Cubic TaNbAl4 from first principles

TaNbAl4 was derived from ZrNbAl4 (F-43m) by replacing Zr by Ta.

The geometry is from r2SCAN (our DFT code, 500 eV cutoff) under symmetry constraints. Values from PBEsol (our DFT code) follow a separate relaxation.

Computing times, on virtual CPUs of a shared AMD EPYC server
Method | k-points | One run
r2SCAN (our DFT code) | 9×9×9 | 24 s on 1 CPU
PBEsol (our DFT code) | 9×9×9 | 16 s on 1 CPU
OFR2 (VASP) | 9×9×9 | not given
SCAN (GPAW) | 9×9×9 | not given
HSE06 (our DFT code) | 7×7×7 | 45 s on 2 CPUs
PBEsol+DMFT (w2dynamics) | 14×14×14 | not given
One run is the wall time to compute the 6-atom cell from scratch, at fixed geometry with those k-points, plus any analysis of its bands, orbitals and charges, which differs between methods. DMFT's k-points and times are for primitive cells, which can have fewer atoms, and one run covers its bands and all the iterations of its loop.

The plasma energy is the unscreened one, from the bands' slopes on the Fermi surface, which was sampled on a fine grid of its own, and not on the k-mesh. It is not the plasmon's energy, which is shifted by transitions between bands. Among metals that have been measured, Drude fits to optical data mostly come within 10% of such values for simple and noble metals. They are up to about 40% lower for transition metals and their compounds, and lower still for strongly correlated ones. Spin-orbit coupling can matter with Ta: in tests on metals with 5d elements, it lowered the plasma energy by 5% typically and 17% at most. The resistivity is only the part that phonons cause in a perfect, ordered crystal, by the Boltzmann equation with harmonic phonons and no thermal expansion. In tests, half of 74 compounds measured 1.1 to 2 times r2SCAN's value, or 1.2 to 2.1 times PBEsol's, in part from their defects. A quarter measured more, carbides often several times as much, and a few about a third less than was computed. Spin-orbit coupling is left out, and can matter with Ta: in tests with Ta, W, Re, Ir and Pt, leaving it out put the resistivity 4 to 36% low.

data_TaNbAl4
_symmetry_space_group_name_H-M 'F-43m'
_symmetry_Int_Tables_number 216
_cell_length_a 7.215
_cell_length_b 7.215
_cell_length_c 7.215
_cell_angle_alpha 90
_cell_angle_beta 90
_cell_angle_gamma 90
loop_
_atom_site_label
_atom_site_fract_x
_atom_site_fract_y
_atom_site_fract_z
Al1 0.1252 0.1252 0.6252
Ta1 0 0 0
Nb1 0.25 0.25 0.25

Property | Method and value
Formation energy (eV/atom) | r2SCAN gives −0.287, PBEsol gives −0.212
Volume per atom (Å³) | r2SCAN gives 15.65, PBEsol gives 15.52
Resistivity from phonons at 300 K (mean over directions), in μΩ cm | r2SCAN gives 26.2, PBEsol gives 27.9
Drude plasma energy (mean over directions), in eV | r2SCAN gives 5.14, PBEsol gives 5.05

It has no band gap in r2SCAN, and the states at the Fermi level are mainly Nb d, Ta d and Al p. It has none in HSE06 either. Dynamical mean-field theory (PBEsol+DMFT in w2dynamics; U = 3 eV and J = 0.48 eV on Nb d) describes the paramagnet at 600 K. Such results depend on U and J. The paramagnet is a Fermi liquid. It has a mass enhancement of 1.0 and no large unscreened d moment.

At 0 K, r2SCAN finds no imaginary vibration in a supercell of 48 atoms.